Relaxed structures: Nb

In pure Nb, a fraction x of the Nb atoms was replaced by Ag. Every composition used one cell of 4 atoms, and the atoms and the lattice relaxed.

Nb (Im-3m), relaxed in WC (GPAW):
{"group": "Im-3m", "cell": {"a": 3.274}, "sites": [["Nb", "2a", 0, 0, 0]]}

Nb (Im-3m), relaxed in r2SCAN-L (VASP):
{"group": "Im-3m", "cell": {"a": 3.31}, "sites": [["Nb", "2a", 0, 0, 0]]}

Nb (Im-3m), relaxed in rSCAN (GPAW):
{"group": "Im-3m", "cell": {"a": 3.297}, "sites": [["Nb", "2a", 0, 0, 0]]}

Nb3Ag (Fm-3m), relaxed in r2SCAN (VASP):
{"group": "Fm-3m", "cell": {"a": 6.582}, "sites": [["Ag", "4a", 0, 0, 0], ["Nb", "4b", 0, 0, 0.5], ["Nb", "8c", 0.25, 0.25, 0.25]]}

Nb3Ag (Fm-3m), relaxed in PBEsol (VASP):
{"group": "Fm-3m", "cell": {"a": 6.521}, "sites": [["Ag", "4a", 0, 0, 0], ["Nb", "4b", 0, 0, 0.5], ["Nb", "8c", 0.25, 0.25, 0.25]]}

Nb3Ag (Fm-3m), relaxed in WC (GPAW):
{"group": "Fm-3m", "cell": {"a": 6.534}, "sites": [["Ag", "4a", 0, 0, 0], ["Nb", "4b", 0, 0, 0.5], ["Nb", "8c", 0.25, 0.25, 0.25]]}

Nb3Ag (Fm-3m), relaxed in LDA (SIESTA):
{"group": "Fm-3m", "cell": {"a": 6.49}, "sites": [["Ag", "4a", 0, 0, 0], ["Nb", "4b", 0, 0, 0.5], ["Nb", "8c", 0.25, 0.25, 0.25]]}

NbAg (Pm-3m), relaxed in r2SCAN (VASP):
{"group": "Pm-3m", "cell": {"a": 3.291}, "sites": [["Ag", "1a", 0, 0, 0], ["Nb", "1b", 0.5, 0.5, 0.5]]}

NbAg (Pm-3m), relaxed in WC (GPAW):
{"group": "Pm-3m", "cell": {"a": 3.267}, "sites": [["Ag", "1a", 0, 0, 0], ["Nb", "1b", 0.5, 0.5, 0.5]]}

NbAg (Pm-3m), relaxed in r2SCAN-L (VASP):
{"group": "Pm-3m", "cell": {"a": 3.305}, "sites": [["Ag", "1a", 0, 0, 0], ["Nb", "1b", 0.5, 0.5, 0.5]]}

NbAg (Pm-3m), relaxed in rSCAN (GPAW):
{"group": "Pm-3m", "cell": {"a": 3.29}, "sites": [["Ag", "1a", 0, 0, 0], ["Nb", "1b", 0.5, 0.5, 0.5]]}

NbAg (Pm-3m), relaxed in LDA (SIESTA):
{"group": "Pm-3m", "cell": {"a": 3.24}, "sites": [["Ag", "1a", 0, 0, 0], ["Nb", "1b", 0.5, 0.5, 0.5]]}

NbAg3 (Fm-3m), relaxed in LDA (SIESTA):
{"group": "Fm-3m", "cell": {"a": 6.401}, "sites": [["Ag", "4a", 0, 0, 0], ["Ag", "8c", 0.25, 0.25, 0.25], ["Nb", "4b", 0, 0, 0.5]]}

Ag (Im-3m), relaxed in r2SCAN-L (VASP):
{"group": "Im-3m", "cell": {"a": 3.293}, "sites": [["Ag", "2a", 0, 0, 0]]}
